Relaxed structures: Cs4CaF5

One point defect at a time was put into Cs4CaF5: F vacancy (next to 2 Ca); Cs vacancy; Ca interstitial. The perfect cell has 30 atoms. Its lattice was held, and the atoms relaxed.

Cs4CaF5 (I4/m), relaxed in PBEsol:
{"group": "I4/m", "cell": {"a": 11.183, "c": 4.485}, "sites": [["Ca", "2a", 0, 0, 0], ["Cs", "8h", 0.09, 0.7413, 0.5], ["F", "2b", 0, 0, 0.5], ["F", "8h", 0.1001, 0.1754, 0]]}

A neutral F vacancy (next to 2 Ca) in Cs4CaF5 (I4/m), 30-atom cell, relaxed in r2SCAN:
{"group": "I4/m", "cell": {"a": 11.341, "c": 13.504}, "sites": [["Ca", "2b", 0, 0, 0.5], ["Ca", "4e", 0, 0, 0.1671], ["Cs", "8h", 0.0832, 0.2633, 0], ["Cs", "16i", 0.0924, 0.2562, 0.3341], ["F", "4e", 0, 0, 0.3332], ["F", "8h", 0.0965, 0.8254, 0.5], ["F", "16i", 0.0964, 0.8254, 0.1672]]}

A neutral F vacancy (next to 2 Ca) in Cs4CaF5 (I4/m), 30-atom cell, relaxed in PBEsol:
{"group": "I4/m", "cell": {"a": 11.183, "c": 13.456}, "sites": [["Ca", "2b", 0, 0, 0.5], ["Ca", "4e", 0, 0, 0.1673], ["Cs", "8h", 0.081, 0.2648, 0], ["Cs", "16i", 0.0916, 0.258, 0.3342], ["F", "4e", 0, 0, 0.3331], ["F", "8h", 0.1009, 0.8255, 0.5], ["F", "16i", 0.1004, 0.8255, 0.1666]]}

A neutral Cs vacancy in Cs4CaF5 (I4/m), 30-atom cell, relaxed in r2SCAN:
29
Lattice="5.6707 -5.6707 6.7519 -5.6707 -5.6707 6.7519 -5.6707 -5.6707 -6.7519" pbc="T T T"
F -4.48 -7.613 -2.48
F -3.68 -4.586 -2.272
Ca -5.684 -5.705 -2.249
F -9.43 -10.416 0
F -1.131 -9.374 0
Cs -2.882 -6.818 0
F -5.629 -5.638 0
Cs -8.421 -12.311 2.16
F -0.031 -11.313 2.242
Cs 1.213 -8.501 2.156
Ca -5.684 -5.705 2.249
Cs -2.906 -10.233 2.297
F -3.68 -4.586 2.272
Cs -1.02 -2.898 2.297
F -4.48 -7.613 2.48
F -2.082 -12.267 4.326
Cs -6.691 -8.569 4.455
Cs 2.764 -4.562 4.455
Cs -4.458 -14.172 4.596
F -1.049 -9.326 4.559
Cs -2.75 -6.641 4.592
Cs -2.865 -10.427 6.752
Cs 1.034 -8.484 6.752
F -4.673 -7.726 6.752
F 3.584 -6.795 6.752
Ca 5.576 -5.722 6.752
F -1.049 -9.326 8.945
F -2.082 -12.267 9.178
F -0.031 -11.313 11.261

A neutral Cs vacancy in Cs4CaF5 (I4/m), 30-atom cell, relaxed in PBEsol:
29
Lattice="5.5917 -5.5917 6.7282 -5.5917 -5.5917 6.7282 -5.5917 -5.5917 -6.7282" pbc="T T T"
F -4.384 -7.512 -2.476
F -3.627 -4.477 -2.27
Ca -5.604 -5.625 -2.242
F -9.29 -10.23 0
F -1.175 -9.249 0
Cs -2.819 -6.725 0
F -5.545 -5.571 0
Cs 1.195 -8.364 2.149
Cs -8.288 -12.125 2.15
F -0.028 -11.149 2.234
Ca -5.604 -5.625 2.242
Cs -2.881 -10.104 2.302
F -3.627 -4.477 2.27
Cs -0.991 -2.874 2.277
F -4.384 -7.512 2.476
F -2.059 -12.13 4.295
Cs 2.71 -4.512 4.426
Cs -6.583 -8.465 4.451
Cs -4.397 -13.956 4.58
F -1.082 -9.194 4.559
Cs -2.697 -6.533 4.578
Cs -2.841 -10.288 6.728
Cs 1.007 -8.359 6.728
F -4.564 -7.622 6.728
F 3.542 -6.758 6.728
Ca 5.499 -5.64 6.728
F -1.082 -9.194 8.897
F -2.059 -12.13 9.161
F -0.028 -11.149 11.223

A neutral Ca interstitial in Cs4CaF5 (I4/m), 30-atom cell, relaxed in r2SCAN:
31
Lattice="5.6707 -5.6707 6.7519 -5.6707 -5.6707 6.7519 -5.6707 -5.6707 -6.7519" pbc="T T T"
F -5.422 -5.461 -4.448
F -4.475 -7.737 -2.479
Ca -5.807 -5.982 -2.187
F -4.025 -4.661 -1.852
Cs -1.848 -2.845 -1.798
Ca -10.753 -10.817 0.047
F -0.716 -9.019 -0.033
Cs -2.748 -6.623 0.057
F -6.098 -6.294 0.095
F -8.746 -9.302 0.37
Ca -6.606 -8.474 1.039
F -3.809 -4.352 1.831
Cs -0.409 -2.652 1.762
Cs -2.73 -10.618 1.978
F -4.766 -7.6 2.036
Cs -8.183 -12.126 2.61
Cs 0.791 -8.275 2.557
F -1.978 -12.834 3.979
Cs -4.855 -13.489 4.364
Cs -2.002 -4.478 4.445
Cs -3.527 -8.033 4.482
F -4.971 -5.306 4.523
F -1.394 -9.823 4.729
Cs 2.832 -4.453 4.745
F 4.375 -6.305 6.618
Cs 0.262 -8.377 6.709
F -3.906 -7.024 6.996
Cs -3.033 -10.698 7.152
Ca 0.092 -11.201 9.107
F -1.163 -9.352 9.124
F -1.804 -12.563 9.218

A neutral Ca interstitial in Cs4CaF5 (I4/m), 30-atom cell, relaxed in PBEsol:
31
Lattice="5.5917 -5.5917 6.7282 -5.5917 -5.5917 6.7282 -5.5917 -5.5917 -6.7282" pbc="T T T"
F -5.366 -5.372 -4.438
F -4.449 -7.682 -2.536
Ca -5.735 -5.915 -2.181
F -3.943 -4.626 -1.84
Cs -1.802 -2.836 -1.823
Ca -10.609 -10.677 0.043
F -0.721 -8.881 -0.037
Cs -2.678 -6.522 0.076
F -6.03 -6.208 0.099
F -8.62 -9.194 0.377
Ca -6.535 -8.341 1.047
Cs -0.462 -2.627 1.724
F -3.709 -4.298 1.786
Cs -2.717 -10.479 1.959
F -4.689 -7.51 2.04
Cs 0.749 -8.128 2.532
Cs -8.082 -11.956 2.592
F -1.973 -12.665 3.915
Cs -4.776 -13.274 4.387
Cs -3.468 -7.927 4.474
F -4.843 -5.219 4.512
Cs -1.906 -4.408 4.453
F -1.378 -9.679 4.742
Cs 2.753 -4.403 4.73
F 4.281 -6.228 6.573
Cs 0.291 -8.255 6.68
F -3.871 -6.975 6.985
Cs -2.983 -10.481 7.179
Ca 0.12 -11.027 9.092
F -1.126 -9.186 9.12
F -1.785 -12.358 9.204
